Relaxed structures from a DFT study of interstitial Cu in Sc2O3 (Ia-3)

They can include metastable forms and reference structures, such as a clean host or a free molecule. Learned potentials proposed many of the starting structures, and made any amorphous part.

A periodic cell (CuO48Sc32, charge +2, net moment 1 μB), relaxed in HSE06:
81
Lattice="0 0 -9.8336 0 9.8336 0 9.8336 0 0" pbc="T T T"
O 3.536 1.282 -8.908
O 6.285 3.598 -8.935
O 1.403 6.207 -8.885
O 8.32 8.496 -8.747
O 5.851 6.303 -8.599
O 3.95 8.434 -8.563
O 8.904 1.397 -8.547
O 0.945 3.534 -8.54
O 3.628 3.973 -8.465
O 1.288 8.912 -8.467
O 6.215 0.953 -8.442
O 8.496 5.966 -8.338
Sc 4.892 2.44 -7.75
Sc 0.165 7.399 -7.694
Sc 2.814 0.014 -7.389
Sc 7.748 0.159 -7.35
Sc 7.022 4.74 -7.413
Sc 2.122 4.886 -7.375
Cu 7.383 7.366 -7.383
Sc 4.77 7.335 -7.07
Sc 0.043 2.459 -7.015
O 6.274 8.766 -6.427
O 1.308 0.927 -6.299
O 8.555 3.946 -6.322
O 3.648 5.822 -6.296
O 3.991 1.365 -6.224
O 5.865 3.503 -6.217
O 0.985 6.299 -6.201
O 8.919 8.431 -6.164
O 6.448 6.237 -6.016
O 1.4 3.618 -5.855
O 3.532 8.527 -5.878
O 8.484 1.302 -5.829
Sc 2.471 2.094 -4.923
Sc 7.396 2.803 -4.902
Sc 0.01 4.909 -4.923
Sc 4.923 4.877 -4.911
Sc 2.471 7.011 -4.891
Sc 0.034 9.829 -4.897
Sc 4.907 9.831 -4.926
Sc 7.422 7.734 -4.773
O 6.311 1.273 -4.008
O 3.562 3.617 -4.005
O 8.453 6.198 -3.953
O 1.413 8.532 -3.959
O 5.861 8.447 -3.65
O 3.647 0.916 -3.555
O 0.967 1.387 -3.616
O 8.91 3.524 -3.626
O 4.006 6.285 -3.648
O 6.226 3.963 -3.544
O 1.304 5.843 -3.533
O 8.565 8.884 -3.487
Sc 4.926 2.444 -2.824
Sc 0.04 7.36 -2.797
Sc 2.118 0.001 -2.459
Sc 7.024 0.02 -2.464
Sc 2.818 4.899 -2.47
Sc 7.745 4.88 -2.467
Sc 0.01 2.456 -2.106
Sc 4.896 7.373 -2.133
O 8.544 0.936 -1.386
O 1.289 3.984 -1.375
O 6.204 5.848 -1.443
O 3.632 8.89 -1.397
O 5.86 1.376 -1.304
O 3.969 3.512 -1.314
O 8.908 6.286 -1.28
O 0.929 8.449 -1.283
O 3.522 6.202 -0.971
O 6.316 8.535 -0.977
O 1.374 1.283 -0.925
O 8.458 3.627 -0.923
Sc 7.347 7 -0.158
Sc 0.014 0.023 -0.019
Sc 7.373 2.097 -0.029
Sc 2.464 2.806 -0.008
Sc 0.029 4.902 -0.004
Sc 4.902 4.904 -0.035
Sc 2.464 7.723 -0.039
Sc 4.925 9.825 -0.007

A periodic cell (CuO48Sc32, charge +1), relaxed in HSE06:
81
Lattice="0 0 -9.8336 0 9.8336 0 9.8336 0 0" pbc="T T T"
O 3.537 1.283 -8.906
O 6.293 3.598 -8.921
O 1.425 6.202 -8.905
O 8.452 8.541 -8.892
O 5.882 6.302 -8.554
O 3.98 8.436 -8.552
O 6.215 0.938 -8.451
O 8.899 1.399 -8.549
O 0.953 3.524 -8.547
O 3.637 3.971 -8.458
O 1.319 8.905 -8.474
O 8.556 5.868 -8.434
Sc 0.141 7.384 -7.755
Sc 4.899 2.436 -7.744
Sc 2.817 0.008 -7.385
Sc 7.738 0.079 -7.377
Sc 7.013 4.771 -7.399
Sc 2.123 4.891 -7.38
Cu 7.477 7.256 -7.285
Sc 0.025 2.453 -7.026
Sc 4.832 7.362 -7.028
O 1.295 0.924 -6.311
O 8.545 3.951 -6.316
O 3.63 5.838 -6.302
O 6.209 8.876 -6.315
O 3.974 1.38 -6.219
O 5.864 3.492 -6.217
O 0.965 6.303 -6.221
O 8.882 8.42 -6.215
O 8.463 1.286 -5.853
O 1.39 3.62 -5.862
O 6.331 6.198 -5.882
O 3.518 8.535 -5.868
Sc 4.913 0.003 -4.925
Sc 2.46 2.1 -4.921
Sc 7.389 2.794 -4.904
Sc 0.002 4.916 -4.93
Sc 4.924 4.898 -4.918
Sc 2.463 7.01 -4.908
Sc 0.015 9.829 -4.913
Sc 7.368 7.74 -4.792
O 6.309 1.282 -3.987
O 3.541 3.618 -3.991
O 8.449 6.207 -3.968
O 1.394 8.532 -3.98
O 0.942 1.378 -3.633
O 8.906 3.526 -3.634
O 3.993 6.295 -3.637
O 5.846 8.459 -3.614
O 3.628 0.937 -3.54
O 6.22 3.967 -3.539
O 1.299 5.848 -3.541
O 8.55 8.89 -3.509
Sc 4.92 2.452 -2.821
Sc 0.026 7.364 -2.81
Sc 2.111 0.002 -2.467
Sc 7.022 0.019 -2.451
Sc 2.818 4.904 -2.472
Sc 7.744 4.893 -2.469
Sc 0.012 2.457 -2.114
Sc 4.91 7.37 -2.115
O 8.548 0.942 -1.395
O 1.3 3.976 -1.391
O 6.217 5.853 -1.415
O 3.634 8.892 -1.398
O 5.859 1.383 -1.298
O 3.983 3.526 -1.304
O 8.915 6.287 -1.302
O 0.947 8.442 -1.297
O 3.539 6.203 -0.958
O 6.316 8.536 -0.955
O 1.392 1.289 -0.95
O 8.456 3.621 -0.939
Sc 7.392 7.014 -0.099
Sc 0.007 0.004 -0.016
Sc 7.382 2.098 -0.023
Sc 2.465 2.805 -0.014
Sc 0.018 4.902 -0.007
Sc 4.917 4.911 -0.02
Sc 2.482 7.729 -0.034
Sc 4.927 9.825 -0.008

A periodic cell (CuO48Sc32, charge -1), relaxed in HSE06:
81
Lattice="0 0 -9.8336 0 9.8336 0 9.8336 0 0" pbc="T T T"
Sc 2.509 2.793 -9.828
Sc 4.922 9.762 -9.826
Cu 9.253 2.945 -9.432
O 3.541 1.261 -8.881
O 8.471 8.552 -8.897
O 6.328 3.588 -8.773
O 1.511 6.237 -8.822
O 5.931 6.264 -8.603
O 6.232 0.926 -8.5
O 1.06 3.517 -8.458
O 3.688 3.954 -8.481
O 8.643 5.919 -8.452
O 3.993 8.403 -8.54
O 1.329 8.892 -8.455
O 9.091 1.282 -8.417
Sc 4.936 2.458 -7.719
Sc 0.05 7.399 -7.693
Sc 7.767 0.02 -7.395
Sc 2.184 4.899 -7.364
Sc 7.106 4.902 -7.424
Sc 2.84 9.821 -7.368
Sc 4.977 7.359 -7.066
Sc 0.098 2.43 -6.884
O 3.659 5.89 -6.356
O 8.608 3.976 -6.275
O 6.246 8.906 -6.333
O 1.362 0.909 -6.244
O 4.016 1.382 -6.202
O 5.888 3.516 -6.247
O 0.972 6.297 -6.188
O 8.93 8.459 -6.21
O 6.352 6.222 -5.931
O 3.575 8.54 -5.865
O 8.499 1.291 -5.822
O 1.454 3.622 -5.786
Sc 7.394 2.84 -4.951
Sc 4.936 4.923 -5.009
Sc 4.952 0.022 -4.913
Sc 2.555 2.086 -4.866
Sc 0.026 4.929 -4.88
Sc 2.497 7.033 -4.931
Sc 7.399 7.72 -4.943
Sc 0.029 9.82 -4.895
O 6.353 1.336 -3.981
O 3.619 3.625 -3.98
O 8.475 6.221 -4.021
O 1.414 8.529 -3.976
O 6.276 4.131 -3.796
O 3.991 6.313 -3.671
O 5.884 8.445 -3.656
O 0.982 1.373 -3.617
O 3.648 0.896 -3.544
O 8.897 3.53 -3.533
O 1.317 5.864 -3.523
O 8.569 8.879 -3.536
Sc 0.008 7.359 -2.841
Sc 5.11 2.594 -2.744
Sc 2.842 4.909 -2.485
Sc 7.607 4.864 -2.455
Sc 2.156 9.82 -2.467
Sc 7.014 9.801 -2.473
Sc 0.058 2.422 -2.126
Sc 4.914 7.383 -2.141
O 6.231 6.03 -1.463
O 8.503 0.958 -1.411
O 5.67 1.144 -1.391
O 6.463 3.53 -1.448
O 1.297 4.001 -1.414
O 3.62 8.851 -1.384
O 3.88 3.485 -1.319
O 8.89 6.245 -1.331
O 0.945 8.389 -1.286
O 3.564 6.168 -0.982
O 1.417 1.258 -0.948
O 6.338 8.539 -0.928
Sc 7.085 2.145 -0.213
Sc 5.125 4.76 -0.187
Sc 0.186 5.155 -0.08
Sc 7.395 7.038 -0.011
Sc 2.522 7.706 -0.008
Sc 0.012 9.803 -0.013

A periodic cell (CuO48Sc32, net moment 1 μB), relaxed in HSE06:
81
Lattice="0 0 -9.8336 0 9.8336 0 9.8336 0 0" pbc="T T T"
Sc 2.476 2.795 -9.83
Sc 4.923 4.909 -9.823
Sc 2.447 7.724 -9.821
Sc 0.007 9.823 -9.826
Sc 4.941 9.807 -9.808
O 3.549 1.283 -8.891
O 6.307 3.634 -8.899
O 1.395 6.2 -8.885
O 8.409 8.526 -8.89
O 0.962 3.518 -8.55
O 8.545 5.75 -8.603
O 8.914 1.417 -8.54
O 5.859 6.339 -8.525
O 3.952 8.436 -8.518
O 6.231 0.963 -8.437
O 3.633 3.98 -8.438
O 1.281 8.898 -8.443
Sc 4.928 2.468 -7.724
Sc 9.812 7.33 -7.692
Cu 7.193 7.554 -7.561
Sc 2.795 0.013 -7.375
Sc 2.092 4.905 -7.382
Sc 7.788 0.158 -7.337
Sc 7.056 4.938 -7.33
Sc 0.034 2.491 -7.011
Sc 4.757 7.337 -6.96
O 1.305 0.968 -6.296
O 8.551 3.984 -6.302
O 3.559 5.829 -6.278
O 6.224 8.89 -6.339
O 3.988 1.382 -6.204
O 5.863 3.52 -6.2
O 0.931 6.302 -6.197
O 9.002 8.603 -6.204
O 1.397 3.631 -5.852
O 8.471 1.356 -5.829
O 3.498 8.54 -5.836
O 6.146 6.204 -5.747
Sc 0.015 0.031 -4.886
Sc 2.472 2.102 -4.908
Sc 7.366 2.824 -4.906
Sc 4.884 4.886 -4.901
Sc 9.823 4.926 -4.926
Sc 2.425 7.01 -4.881
Sc 7.419 7.691 -4.94
Sc 4.926 9.825 -4.908
O 6.311 1.283 -3.981
O 8.448 6.197 -3.984
O 1.398 8.549 -3.954
O 3.512 3.601 -3.938
O 0.978 1.403 -3.601
O 8.898 3.518 -3.632
O 3.947 6.295 -3.61
O 5.85 8.443 -3.635
O 3.643 0.919 -3.524
O 6.199 3.953 -3.518
O 1.284 5.852 -3.519
O 8.549 8.886 -3.521
Sc 4.919 2.439 -2.795
Sc 0.01 7.383 -2.824
Sc 7.738 4.881 -2.492
Sc 7.025 9.82 -2.469
Sc 2.813 4.907 -2.443
Sc 2.12 9.831 -2.44
Sc 0.007 2.443 -2.102
Sc 4.902 7.375 -2.121
O 8.545 0.927 -1.383
O 1.314 3.938 -1.403
O 6.209 5.835 -1.418
O 8.92 6.277 -1.358
O 3.632 8.891 -1.367
O 5.858 1.367 -1.283
O 3.997 3.524 -1.273
O 0.934 8.438 -1.283
O 8.453 3.61 -0.968
O 6.313 8.517 -0.964
O 1.391 1.273 -0.919
O 3.533 6.204 -0.927
Sc 7.413 6.96 -0.162
Sc 7.375 2.12 -0.013
Sc 0.028 4.9 -0.031

A periodic cell (CuO48Sc32, charge +3, net moment 2 μB), relaxed in DD-RSH-CAM:
81
Lattice="0 0 -9.8336 0 9.8336 0 9.8336 0 0" pbc="T T T"
O 3.538 1.292 -8.902
O 6.293 3.647 -8.926
O 1.407 6.195 -8.888
O 8.269 8.499 -8.742
O 8.89 1.389 -8.554
O 3.927 8.443 -8.566
O 6.201 0.993 -8.456
O 0.96 3.526 -8.536
O 3.641 3.995 -8.476
O 6.024 6.483 -8.514
O 1.27 8.912 -8.474
O 8.518 6.006 -8.266
Sc 4.886 2.461 -7.744
Sc 0.199 7.364 -7.698
Sc 2.801 0.024 -7.395
Sc 7.702 0.178 -7.383
Sc 7.068 4.721 -7.38
Sc 2.134 4.875 -7.368
Cu 7.384 7.367 -7.382
Sc 4.737 7.37 -7.065
Sc 0.049 2.438 -7.02
O 6.251 8.727 -6.498
O 1.294 0.905 -6.288
O 8.569 3.906 -6.307
O 3.665 5.822 -6.29
O 3.977 1.374 -6.228
O 5.878 3.511 -6.211
O 1.01 6.291 -6.198
O 8.744 8.25 -6.25
O 6.5 6.234 -6.022
O 1.397 3.606 -5.862
O 3.528 8.539 -5.875
O 8.476 1.253 -5.837
Sc 0.035 0.01 -4.869
Sc 4.873 0.017 -4.906
Sc 2.464 2.096 -4.926
Sc 7.399 2.785 -4.89
Sc 0.019 4.899 -4.914
Sc 4.909 4.855 -4.897
Sc 2.477 7.006 -4.885
Sc 7.386 7.683 -4.734
O 6.291 1.277 -4.01
O 3.557 3.608 -3.988
O 1.392 8.522 -3.972
O 8.46 6.182 -3.923
O 5.839 8.459 -3.662
O 3.626 0.928 -3.555
O 0.947 1.359 -3.624
O 8.906 3.521 -3.62
O 4.011 6.275 -3.639
O 6.23 3.958 -3.541
O 1.312 5.846 -3.536
O 8.557 8.873 -3.527
Sc 4.927 2.446 -2.819
Sc 0.041 7.353 -2.799
Sc 7.024 0.03 -2.476
Sc 2.823 4.909 -2.47
Sc 7.745 4.87 -2.454
Sc 2.115 9.824 -2.46
Sc 0.009 2.454 -2.111
Sc 4.895 7.379 -2.132
O 8.539 0.942 -1.389
O 1.31 3.972 -1.375
O 6.213 5.86 -1.403
O 3.625 8.886 -1.394
O 5.864 1.379 -1.31
O 3.989 3.54 -1.307
O 8.93 6.274 -1.268
O 0.924 8.459 -1.292
O 3.544 6.213 -0.957
O 6.309 8.552 -1.007
O 1.378 1.291 -0.943
O 8.478 3.623 -0.921
Sc 7.382 7.05 -0.196
Sc 4.9 4.889 -0.062
Sc 0.028 0.045 -0.033
Sc 4.917 0.002 -0.017
Sc 7.37 2.116 -0.041
Sc 2.472 2.804 -0.005
Sc 0.063 4.882 -0.024
Sc 2.457 7.728 -0.044

A periodic cell (CuO48Sc32, charge +2, net moment 1 μB), relaxed in DD-RSH-CAM:
81
Lattice="0 0 -9.8336 0 9.8336 0 9.8336 0 0" pbc="T T T"
O 3.541 1.284 -8.906
O 6.283 3.602 -8.926
O 1.4 6.209 -8.885
O 8.321 8.494 -8.745
O 5.869 6.317 -8.588
O 3.945 8.438 -8.558
O 8.899 1.395 -8.544
O 0.95 3.539 -8.536
O 3.628 3.973 -8.469
O 1.289 8.906 -8.472
O 6.217 0.962 -8.449
O 8.493 5.966 -8.337
Sc 4.891 2.44 -7.748
Sc 0.168 7.393 -7.699
Sc 2.811 0.015 -7.389
Sc 7.742 0.161 -7.358
Sc 7.028 4.738 -7.406
Sc 2.125 4.885 -7.375
Cu 7.383 7.366 -7.383
Sc 4.766 7.341 -7.064
Sc 0.044 2.459 -7.016
O 6.277 8.766 -6.427
O 1.307 0.926 -6.295
O 8.553 3.938 -6.315
O 3.647 5.828 -6.291
O 3.986 1.361 -6.228
O 5.87 3.505 -6.22
O 0.99 6.295 -6.206
O 8.901 8.416 -6.175
O 6.447 6.238 -6.019
O 1.395 3.616 -5.858
O 3.536 8.525 -5.878
O 8.486 1.298 -5.837
Sc 4.907 0.001 -4.927
Sc 2.469 2.095 -4.921
Sc 7.398 2.797 -4.899
Sc 0.009 4.911 -4.924
Sc 4.923 4.875 -4.912
Sc 2.469 7.011 -4.889
Sc 0.029 9.823 -4.901
Sc 7.414 7.729 -4.767
O 6.306 1.276 -4.003
O 3.565 3.614 -4
O 1.404 8.528 -3.959
O 8.457 6.201 -3.947
O 3.642 0.92 -3.56
O 0.963 1.376 -3.617
O 8.908 3.528 -3.624
O 6.229 3.96 -3.55
O 4.004 6.28 -3.645
O 5.862 8.453 -3.648
O 1.307 5.845 -3.538
O 8.558 8.88 -3.495
Sc 4.924 2.445 -2.822
Sc 0.04 7.359 -2.797
Sc 2.118 0 -2.462
Sc 7.025 0.022 -2.463
Sc 2.819 4.899 -2.468
Sc 7.744 4.877 -2.468
Sc 0.011 2.455 -2.109
Sc 4.896 7.373 -2.133
O 8.54 0.94 -1.38
O 1.294 3.979 -1.371
O 6.211 5.853 -1.435
O 3.629 8.888 -1.392
O 5.861 1.371 -1.306
O 3.973 3.523 -1.313
O 8.907 6.28 -1.283
O 0.931 8.453 -1.285
O 3.532 6.206 -0.971
O 6.312 8.533 -0.983
O 1.371 1.286 -0.93
O 8.464 3.624 -0.927
Sc 7.355 7.005 -0.164
Sc 0.013 0.025 -0.018
Sc 7.371 2.103 -0.031
Sc 2.467 2.805 -0.009
Sc 0.029 4.899 -0.002
Sc 4.906 4.91 -0.03
Sc 2.466 7.723 -0.041
Sc 4.927 9.823 -0.006

A periodic cell (CuO48Sc32, charge +1), relaxed in DD-RSH-CAM:
81
Lattice="0 0 -9.8336 0 9.8336 0 9.8336 0 0" pbc="T T T"
O 3.542 1.285 -8.902
O 6.292 3.598 -8.914
O 1.417 6.206 -8.901
O 8.454 8.537 -8.889
O 5.883 6.299 -8.551
O 6.219 0.94 -8.455
O 8.896 1.393 -8.546
O 0.955 3.53 -8.545
O 3.634 3.968 -8.463
O 3.978 8.44 -8.548
O 1.32 8.898 -8.476
O 8.553 5.869 -8.439
Sc 0.135 7.384 -7.754
Sc 4.9 2.436 -7.743
Sc 2.815 0.007 -7.385
Sc 7.74 0.079 -7.376
Sc 7.013 4.777 -7.399
Sc 2.125 4.891 -7.38
Cu 7.469 7.266 -7.293
Sc 0.024 2.454 -7.027
Sc 4.833 7.361 -7.028
O 1.298 0.928 -6.307
O 8.541 3.951 -6.312
O 3.628 5.842 -6.298
O 6.213 8.873 -6.312
O 3.973 1.373 -6.222
O 5.868 3.501 -6.222
O 0.965 6.299 -6.225
O 8.882 8.425 -6.217
O 8.468 1.289 -5.857
O 1.386 3.618 -5.865
O 6.326 6.201 -5.882
O 3.525 8.531 -5.87
Sc 4.914 0.002 -4.924
Sc 2.461 2.101 -4.921
Sc 7.388 2.793 -4.905
Sc 0.003 4.915 -4.928
Sc 4.922 4.898 -4.918
Sc 2.462 7.011 -4.908
Sc 0.015 9.831 -4.912
Sc 7.369 7.74 -4.797
O 6.305 1.284 -3.984
O 3.546 3.615 -3.987
O 8.453 6.211 -3.967
O 1.388 8.53 -3.978
O 0.945 1.373 -3.63
O 8.903 3.53 -3.632
O 3.99 6.29 -3.634
O 5.853 8.46 -3.614
O 3.626 0.939 -3.546
O 6.222 3.964 -3.545
O 1.302 5.851 -3.546
O 8.545 8.886 -3.517
Sc 4.92 2.452 -2.82
Sc 0.025 7.364 -2.809
Sc 2.113 0.001 -2.467
Sc 7.023 0.019 -2.451
Sc 2.817 4.904 -2.471
Sc 7.743 4.893 -2.47
Sc 0.012 2.456 -2.114
Sc 4.911 7.37 -2.117
O 8.545 0.944 -1.388
O 1.303 3.972 -1.386
O 6.221 5.855 -1.41
O 3.633 8.888 -1.392
O 5.863 1.378 -1.3
O 3.982 3.531 -1.306
O 8.91 6.283 -1.305
O 0.95 8.446 -1.299
O 1.387 1.291 -0.951
O 3.545 6.205 -0.96
O 6.312 8.531 -0.957
O 8.46 3.619 -0.943
Sc 7.392 7.012 -0.098
Sc 0.007 0.003 -0.015
Sc 7.383 2.1 -0.022
Sc 2.465 2.803 -0.014
Sc 0.018 4.902 -0.009
Sc 4.917 4.91 -0.02
Sc 2.482 7.728 -0.033
Sc 4.928 9.825 -0.008

A periodic cell (CuO48Sc32, charge -1), relaxed in DD-RSH-CAM:
81
Lattice="0 0 -9.8336 0 9.8336 0 9.8336 0 0" pbc="T T T"
Sc 2.508 2.793 -9.826
Sc 4.924 9.769 -9.823
Cu 9.251 2.928 -9.428
O 3.542 1.262 -8.874
O 8.478 8.547 -8.896
O 6.32 3.591 -8.776
O 1.502 6.235 -8.83
O 5.938 6.26 -8.6
O 6.242 0.933 -8.504
O 1.064 3.515 -8.455
O 3.683 3.951 -8.484
O 8.637 5.922 -8.456
O 3.994 8.409 -8.539
O 1.335 8.882 -8.461
O 9.116 1.264 -8.402
Sc 4.937 2.459 -7.725
Sc 0.049 7.395 -7.694
Sc 7.776 0.022 -7.397
Sc 2.181 4.896 -7.368
Sc 7.106 4.903 -7.423
Sc 2.838 9.816 -7.365
Sc 4.978 7.359 -7.067
Sc 0.105 2.426 -6.878
O 3.654 5.891 -6.352
O 5.892 3.521 -6.253
O 8.604 3.969 -6.27
O 6.252 8.905 -6.326
O 1.369 0.911 -6.233
O 4.016 1.378 -6.209
O 0.977 6.287 -6.195
O 8.929 8.463 -6.216
O 6.344 6.226 -5.932
O 3.584 8.535 -5.869
O 8.507 1.295 -5.819
O 1.451 3.619 -5.783
Sc 4.935 4.925 -5.009
Sc 4.951 0.021 -4.912
Sc 2.557 2.085 -4.864
Sc 7.395 2.836 -4.95
Sc 0.024 4.928 -4.88
Sc 2.494 7.036 -4.934
Sc 7.404 7.717 -4.945
Sc 0.029 9.816 -4.896
O 6.346 1.338 -3.975
O 3.621 3.625 -3.977
O 8.485 6.227 -4.021
O 1.409 8.525 -3.969
O 6.279 4.126 -3.802
O 3.986 6.31 -3.671
O 5.891 8.452 -3.655
O 3.642 0.891 -3.552
O 0.984 1.364 -3.612
O 8.892 3.534 -3.528
O 1.32 5.868 -3.532
O 8.564 8.877 -3.541
Sc 0.005 7.359 -2.839
Sc 5.108 2.599 -2.74
Sc 2.837 4.91 -2.484
Sc 7.597 4.869 -2.46
Sc 2.157 9.82 -2.461
Sc 7.019 9.803 -2.473
Sc 0.062 2.418 -2.132
Sc 4.914 7.386 -2.145
O 6.453 3.537 -1.455
O 6.233 6.035 -1.459
O 8.498 0.969 -1.404
O 5.677 1.147 -1.394
O 1.295 4.001 -1.404
O 3.621 8.851 -1.374
O 3.873 3.494 -1.321
O 8.889 6.244 -1.329
O 0.953 8.395 -1.292
O 3.572 6.176 -0.991
O 1.406 1.265 -0.948
O 6.329 8.537 -0.934
Sc 7.069 2.153 -0.221
Sc 5.121 4.761 -0.189
Sc 0.175 5.152 -0.076
Sc 7.395 7.045 -0.011
Sc 2.523 7.703 -0.008
Sc 0.013 9.799 -0.012

A periodic cell (CuO48Sc32, net moment 1 μB), relaxed in DD-RSH-CAM:
81
Lattice="0 0 -9.8336 0 9.8336 0 9.8336 0 0" pbc="T T T"
Sc 2.473 2.796 -9.83
Sc 4.923 4.907 -9.823
Sc 2.448 7.721 -9.821
Sc 0.009 9.823 -9.826
Sc 4.937 9.811 -9.812
O 3.553 1.287 -8.889
O 6.3 3.626 -8.899
O 1.39 6.201 -8.881
O 8.421 8.521 -8.887
O 8.538 5.76 -8.609
O 8.91 1.407 -8.535
O 0.962 3.524 -8.546
O 5.861 6.328 -8.52
O 3.952 8.441 -8.516
O 6.232 0.963 -8.442
O 3.631 3.976 -8.445
O 1.289 8.899 -8.45
Sc 4.928 2.468 -7.722
Sc 9.819 7.332 -7.688
Cu 7.213 7.534 -7.54
Sc 2.797 0.014 -7.374
Sc 2.097 4.904 -7.381
Sc 7.784 0.152 -7.338
Sc 7.06 4.93 -7.333
Sc 0.034 2.488 -7.012
Sc 4.762 7.338 -6.964
O 1.309 0.969 -6.29
O 8.546 3.972 -6.3
O 3.561 5.836 -6.277
O 6.229 8.887 -6.328
O 3.986 1.377 -6.205
O 5.867 3.526 -6.202
O 0.943 6.301 -6.202
O 8.991 8.61 -6.211
O 1.387 3.631 -5.855
O 8.473 1.355 -5.836
O 6.139 6.211 -5.757
O 3.508 8.536 -5.84
Sc 0.014 0.029 -4.891
Sc 2.47 2.107 -4.909
Sc 7.368 2.818 -4.905
Sc 4.886 4.892 -4.902
Sc 9.813 4.936 -4.936
Sc 2.428 7.011 -4.882
Sc 7.416 7.687 -4.932
Sc 4.926 9.826 -4.907
O 6.305 1.285 -3.976
O 8.449 6.202 -3.972
O 1.392 8.545 -3.954
O 3.519 3.603 -3.94
O 0.975 1.396 -3.603
O 8.894 3.527 -3.632
O 3.946 6.289 -3.606
O 5.849 8.45 -3.627
O 3.638 0.925 -3.529
O 6.203 3.954 -3.525
O 1.284 5.856 -3.529
O 8.547 8.882 -3.527
Sc 4.919 2.442 -2.796
Sc 0.011 7.381 -2.819
Sc 7.738 4.881 -2.489
Sc 7.027 9.82 -2.468
Sc 2.808 4.908 -2.446
Sc 2.119 9.831 -2.443
Sc 0.006 2.445 -2.107
Sc 4.901 7.373 -2.118
O 8.544 0.929 -1.378
O 1.313 3.94 -1.396
O 6.214 5.84 -1.408
O 8.913 6.276 -1.356
O 3.627 8.888 -1.363
O 5.86 1.363 -1.287
O 3.991 3.529 -1.278
O 0.939 8.444 -1.285
O 8.459 3.606 -0.969
O 6.308 8.516 -0.964
O 1.386 1.278 -0.926
O 3.537 6.205 -0.929
Sc 7.412 6.964 -0.156
Sc 7.376 2.117 -0.013
Sc 0.023 4.901 -0.029

A periodic cell (CuO48Sc32, charge +1), relaxed in HSE06:
81
Lattice="0 0 -9.8336 0 9.8336 0 9.8336 0 0" pbc="T T T"
O 3.528 1.282 -8.904
O 6.287 3.613 -8.914
O 1.401 6.199 -8.901
O 8.421 8.533 -8.88
O 8.891 1.407 -8.551
O 5.87 6.315 -8.552
O 6.205 0.951 -8.451
O 0.942 3.521 -8.547
O 3.622 3.975 -8.458
O 8.539 5.862 -8.454
O 3.951 8.432 -8.547
O 1.288 8.899 -8.466
Sc 4.894 2.448 -7.738
Sc 0.087 7.374 -7.739
Cu 7.262 7.463 -7.476
Sc 2.797 0.008 -7.386
Sc 7.739 0.13 -7.366
Sc 7.015 4.816 -7.39
Sc 2.098 4.892 -7.382
Sc 0.014 2.463 -7.021
Sc 4.764 7.352 -7.01
O 1.283 0.931 -6.309
O 8.537 3.962 -6.313
O 3.597 5.827 -6.293
O 6.199 8.866 -6.33
O 3.962 1.378 -6.219
O 5.852 3.505 -6.216
O 0.939 6.297 -6.216
O 8.874 8.435 -6.215
O 1.379 3.617 -5.862
O 6.3 6.2 -5.881
O 3.491 8.535 -5.857
O 8.457 1.303 -5.843
Sc 4.902 0 -4.927
Sc 2.451 2.098 -4.918
Sc 7.368 2.803 -4.911
Sc 4.911 4.898 -4.915
Sc 9.825 4.912 -4.926
Sc 2.435 7.004 -4.9
Sc 0.001 9.823 -4.914
Sc 7.364 7.725 -4.829
O 6.295 1.28 -3.991
O 3.527 3.612 -3.983
O 8.437 6.2 -3.977
O 1.382 8.533 -3.977
O 0.934 1.378 -3.63
O 8.89 3.521 -3.635
O 3.97 6.293 -3.634
O 5.836 8.449 -3.628
O 3.621 0.929 -3.541
O 6.205 3.962 -3.538
O 1.284 5.844 -3.534
O 8.536 8.885 -3.516
Sc 4.909 2.449 -2.821
Sc 0.01 7.368 -2.821
Sc 7.011 0.009 -2.462
Sc 2.805 4.899 -2.467
Sc 7.731 4.886 -2.48
Sc 2.099 9.832 -2.466
Sc 9.83 2.45 -2.114
Sc 4.892 7.37 -2.12
O 8.533 0.937 -1.394
O 1.289 3.964 -1.393
O 6.2 5.843 -1.425
O 3.618 8.89 -1.393
O 5.844 1.376 -1.298
O 3.975 3.523 -1.298
O 8.91 6.278 -1.32
O 0.929 8.443 -1.297
O 3.522 6.2 -0.954
O 6.301 8.53 -0.966
O 1.375 1.282 -0.944
O 8.442 3.619 -0.946
Sc 7.384 6.996 -0.149
Sc 9.824 0 -0.016
Sc 7.365 2.104 -0.026
Sc 2.455 2.802 -0.011
Sc 0.004 4.899 -0.007
Sc 4.904 4.91 -0.018
Sc 2.454 7.724 -0.026
Sc 4.917 9.816 -0.001
